Crystal record: Fe3V2CrO8 (R-3m)

The starting structure is that of Zn2CrFe3O8 (R-3m), with Zn replaced by V.

VASP relaxed the atoms and the lattice in PBE+U, with PBE PAW potentials (O, V_pv, Cr_pv, Fe_pv), a 520 eV cutoff, Gaussian smearing of 0.05 eV, U = 3.25 eV on V d, U = 3.7 eV on Cr d, U = 5.3 eV on Fe d and 5×5×5 k-points along the computed cell's own vectors. r2SCAN was run once at that geometry, with no U, from the same starting spins. Its potential for Cr has the 3p shell in the core. The spins are collinear and spin–orbit coupling is left out, so no moment has an orbital part. An atom's moment is the part within a sphere round it, so the atoms' moments needn't add up to the cell's. In a test, such moments on V to Ni lay typically 0.2 to 0.4 μB from measured ordered moments. In a test, a search of spin orders like the one below ended with antiparallel spins for three in four known antiferromagnets, and with parallel ones for seven in eight ferromagnets.

Computing times, on virtual CPUs of a shared server
Method | k-points | Work | Runs | Total CPU time
PBE+U (VASP) | 5×5×5 | 1 cell of 14 atoms, relaxed | 6 | 7.9 h
r2SCAN (VASP) | 5×5×5 | 1 cell of 14 atoms, fixed geometry | 1 | 42 min
A total includes any relaxation, mostly from another method's geometry, and further runs for band edges, spin states, other properties or references, whose cells and meshes can differ.

In a metal, r2SCAN tends to overstate moments. The PBE+U formation energy is against the pure elements, each relaxed by the same method but with no U on V, Cr or Fe. It includes the fitted corrections of Wang et al. (2021) that the Materials Project uses: −0.687 eV for each O, −1.700 eV for each V, −1.999 eV for each Cr and −2.256 eV for each Fe. In a test on known compounds, such values lay typically 0.05 eV per atom from measured enthalpies, and over 0.18 in one case of ten. It doesn't show whether the crystal is stable against other compounds.

The crystal is trigonal (R-3m). Its 14-atom cell in fractional coordinates:
a, b, c = 6.107, 6.107, 6.107 Å; α, β, γ = 59.29°, 59.29°, 59.29°
O 0.7558 0.7558 0.7558
O 0.2416 0.7612 0.7612
O 0.7612 0.2416 0.7612
O 0.7612 0.7612 0.2416
O 0.2442 0.2442 0.2442
O 0.7584 0.2388 0.2388
O 0.2388 0.7584 0.2388
O 0.2388 0.2388 0.7584
V 0.3712 0.3712 0.3712
V 0.6288 0.6288 0.6288
Cr 0 0 0
Fe 0.5 0 0
Fe 0 0.5 0
Fe 0 0 0.5

Spin moments in μB, in the same order of atoms:
PBE+U: 0.00 −0.02 −0.02 −0.02 0.00 −0.02 −0.02 −0.02 1.74 1.74 3.00 3.71 3.71 3.71
r2SCAN: 0.14 0.07 0.07 0.07 0.14 0.07 0.07 0.07 1.72 1.72 2.95 3.74 3.74 3.74

Property | Method and value
Net spin moment of the 14-atom cell | PBE+U gives 18.00 μB, r2SCAN gives 18.94 μB
Formation energy | PBE+U gives −1.995 eV/atom
Volume | PBE+U gives 11.32 Å³ per atom

In PBE+U the state given has parallel spins, and no gap or one of under 0.1 eV. Its spins started with sizes of 3 μB on V, 4 μB on Cr and 5 μB on Fe. The crystal was first relaxed from a start with parallel spins, and two other patterns of signs were then tried at that geometry. The first state is the one given. The nearest other had antiparallel spins that don't cancel, with a net moment of 1.97 μB for this cell, and lay 55 meV per atom of Cr, Fe or V above it. An order that wasn't tried may lie lower. The relaxation kept the symmetry of the atoms and their starting spins. Any distortions of under 0.02 Å were then averaged out. r2SCAN reached another spin state than PBE+U did.